Relaxed structures: Co2NbSi2

Biaxial strain was applied to Co2NbSi2 in the (100) plane. Positive strain is tensile. The atoms and the rest of the lattice relaxed, so that the only stress is the imposed one.

Co2NbSi2 (I4/mmm), relaxed in mBEEF (VASP):
{"group": "I4/mmm", "cell": {"a": 3.58, "c": 9.596}, "sites": [["Co", "4d", 0, 0.5, 0.25], ["Nb", "2a", 0, 0, 0], ["Si", "4e", 0, 0, 0.3807]]}

Co2NbSi2 (I4/mmm), +0.8% biaxial strain in the (100) plane, relaxed in r2SCAN (our DFT code):
{"group": "Immm", "cell": {"a": 3.576, "b": 3.628, "c": 9.781}, "sites": [["Co", "4j", 0, 0.5, 0.251], ["Nb", "2a", 0, 0, 0], ["Si", "4i", 0, 0, 0.3808]]}

Co2NbSi2 (I4/mmm), +0.8% biaxial strain in the (100) plane, relaxed in PBEsol (our DFT code):
{"group": "Immm", "cell": {"a": 3.566, "b": 3.619, "c": 9.762}, "sites": [["Co", "4j", 0, 0.5, 0.2511], ["Nb", "2a", 0, 0, 0], ["Si", "4i", 0, 0, 0.3811]]}

Co2NbSi2 (I4/mmm), +0.8% biaxial strain in the (100) plane, relaxed in mBEEF (VASP):
{"group": "Immm", "cell": {"a": 3.557, "b": 3.609, "c": 9.673}, "sites": [["Co", "4j", 0, 0.5, 0.2511], ["Nb", "2a", 0, 0, 0], ["Si", "4i", 0, 0, 0.3808]]}

Co2NbSi2 (I4/mmm), +0.8% biaxial strain in the (100) plane, relaxed in HSE06 (our DFT code):
{"group": "Immm", "cell": {"a": 3.566, "b": 3.617, "c": 9.695}, "sites": [["Co", "4j", 0, 0.5, 0.2509], ["Nb", "2a", 0, 0, 0], ["Si", "4i", 0, 0, 0.3793]]}

Co2NbSi2 (I4/mmm), +1.6% biaxial strain in the (100) plane, relaxed in r2SCAN (our DFT code):
{"group": "Immm", "cell": {"a": 3.553, "b": 3.657, "c": 9.858}, "sites": [["Co", "4j", 0, 0.5, 0.252], ["Nb", "2a", 0, 0, 0], ["Si", "4i", 0, 0, 0.3808]]}

Co2NbSi2 (I4/mmm), +1.6% biaxial strain in the (100) plane, relaxed in PBEsol (our DFT code):
{"group": "Immm", "cell": {"a": 3.541, "b": 3.647, "c": 9.84}, "sites": [["Co", "4j", 0, 0.5, 0.2522], ["Nb", "2a", 0, 0, 0], ["Si", "4i", 0, 0, 0.3812]]}

Co2NbSi2 (I4/mmm), +1.6% biaxial strain in the (100) plane, relaxed in mBEEF (VASP):
{"group": "Immm", "cell": {"a": 3.534, "b": 3.637, "c": 9.75}, "sites": [["Co", "4j", 0, 0.5, 0.2521], ["Nb", "2a", 0, 0, 0], ["Si", "4i", 0, 0, 0.3809]]}

Co2NbSi2 (I4/mmm), +1.6% biaxial strain in the (100) plane, relaxed in HSE06 (our DFT code):
{"group": "Immm", "cell": {"a": 3.544, "b": 3.646, "c": 9.772}, "sites": [["Co", "4j", 0, 0.5, 0.2519], ["Nb", "2a", 0, 0, 0], ["Si", "4i", 0, 0, 0.3794]]}

Co2NbSi2 (I4/mmm), +2.4% biaxial strain in the (100) plane, relaxed in r2SCAN (our DFT code):
{"group": "Immm", "cell": {"a": 3.53, "b": 3.686, "c": 9.936}, "sites": [["Co", "4j", 0, 0.5, 0.253], ["Nb", "2a", 0, 0, 0], ["Si", "4i", 0, 0, 0.3809]]}

Co2NbSi2 (I4/mmm), +2.4% biaxial strain in the (100) plane, relaxed in PBEsol (our DFT code):
{"group": "Immm", "cell": {"a": 3.516, "b": 3.676, "c": 9.917}, "sites": [["Co", "4j", 0, 0.5, 0.2533], ["Nb", "2a", 0, 0, 0], ["Si", "4i", 0, 0, 0.3813]]}

Co2NbSi2 (I4/mmm), +2.4% biaxial strain in the (100) plane, relaxed in mBEEF (VASP):
{"group": "Immm", "cell": {"a": 3.509, "b": 3.666, "c": 9.827}, "sites": [["Co", "4j", 0, 0.5, 0.2531], ["Nb", "2a", 0, 0, 0], ["Si", "4i", 0, 0, 0.381]]}

Co2NbSi2 (I4/mmm), +2.4% biaxial strain in the (100) plane, relaxed in HSE06 (our DFT code):
{"group": "Immm", "cell": {"a": 3.521, "b": 3.674, "c": 9.849}, "sites": [["Co", "4j", 0, 0.5, 0.2528], ["Nb", "2a", 0, 0, 0], ["Si", "4i", 0, 0, 0.3794]]}

Co2NbSi2 (I4/mmm), +2.4% biaxial strain in the (100) plane, relaxed in LDA (SIESTA):
{"group": "Immm", "cell": {"a": 3.496, "b": 3.657, "c": 9.844}, "sites": [["Co", "4j", 0, 0.5, 0.2535], ["Nb", "2a", 0, 0, 0], ["Si", "4i", 0, 0, 0.3815]]}

Co2NbSi2 (I4/mmm), +2.4% biaxial strain in the (100) plane, other dimensions held, relaxed in r2SCAN (our DFT code):
{"group": "Immm", "cell": {"a": 3.599, "b": 3.686, "c": 9.936}, "sites": [["Co", "4j", 0, 0.5, 0.2516], ["Nb", "2a", 0, 0, 0], ["Si", "4i", 0, 0, 0.3803]]}

Co2NbSi2 (I4/mmm), +2.4% biaxial strain in the (100) plane, other dimensions held, relaxed in PBEsol (our DFT code):
{"group": "Immm", "cell": {"a": 3.59, "b": 3.676, "c": 9.917}, "sites": [["Co", "4j", 0, 0.5, 0.2517], ["Nb", "2a", 0, 0, 0], ["Si", "4i", 0, 0, 0.3806]]}

Co2NbSi2 (I4/mmm), +2.4% biaxial strain in the (100) plane, other dimensions held, relaxed in mBEEF (VASP):
{"group": "Immm", "cell": {"a": 3.58, "b": 3.666, "c": 9.827}, "sites": [["Co", "4j", 0, 0.5, 0.2518], ["Nb", "2a", 0, 0, 0], ["Si", "4i", 0, 0, 0.3804]]}

Co2NbSi2 (I4/mmm), +2.4% biaxial strain in the (100) plane, other dimensions held, relaxed in HSE06 (our DFT code):
{"group": "Immm", "cell": {"a": 3.588, "b": 3.674, "c": 9.849}, "sites": [["Co", "4j", 0, 0.5, 0.2515], ["Nb", "2a", 0, 0, 0], ["Si", "4i", 0, 0, 0.3788]]}
